AgGaNBr (R3m)

This crystal was built from AgGaNCl (R3m; itself made from CdS by substitution) by replacing Cl by Br.

How was it computed?
Structure relaxed by PBEsol in our DFT code. Relaxed separately: the machine-learned potential MACE-MPA-0.

Computing times, on virtual CPUs of a shared Intel Xeon (Granite Rapids) server
Method | k-points | One run
PBEsol (our DFT code) | 13×13×13 | 3 min on 1 CPU
MACE-MPA-0 | n/a | under 1 s on 1 CPU
One run is the wall time to compute the 4-atom cell from scratch, at fixed geometry with those k-points, plus any analysis of its bands, orbitals and charges, which differs between methods.

The formation energy's elemental references include the Br2 molecule.

What does the calculation predict?
Method | Formation energy (eV/atom) | Volume per atom (Å³) | Bulk modulus (GPa) | Highest TO phonon at Γ (cm⁻¹)
PBEsol | −0.211 | 16.92 | n/a | 548
MACE-MPA-0 | −0.213 | 18.14 | 66 | 415

It has no band gap in PBEsol. Local-orbital PBEsol in the program SIESTA disagrees on the formation energy, giving −0.410 eV/atom.

What is known of its stability?
At 0 K, PBEsol finds no imaginary vibration at the zone centre.

Where are the atoms?
The crystal is trigonal (R3m). Its primitive cell in JSON:
{"lattice_angstrom": [[-3.3253, 0.0, 0.0], [1.6626, -2.8798, 0.0], [1.6626, 0.9599, 7.0691]], "species": ["N", "Br", "Ga", "Ag"], "fractional": [[0.7347, 0.8673, 0.602], [0.7927, 0.3963, 0.189], [0.0335, 0.5167, 0.5502], [0.9392, 0.9696, 0.9088]]}

Ga has 1 Br at 2.55 and 3 N at 1.95 Å; Ag has 3 Br at 2.76 and 1 N at 2.17 Å.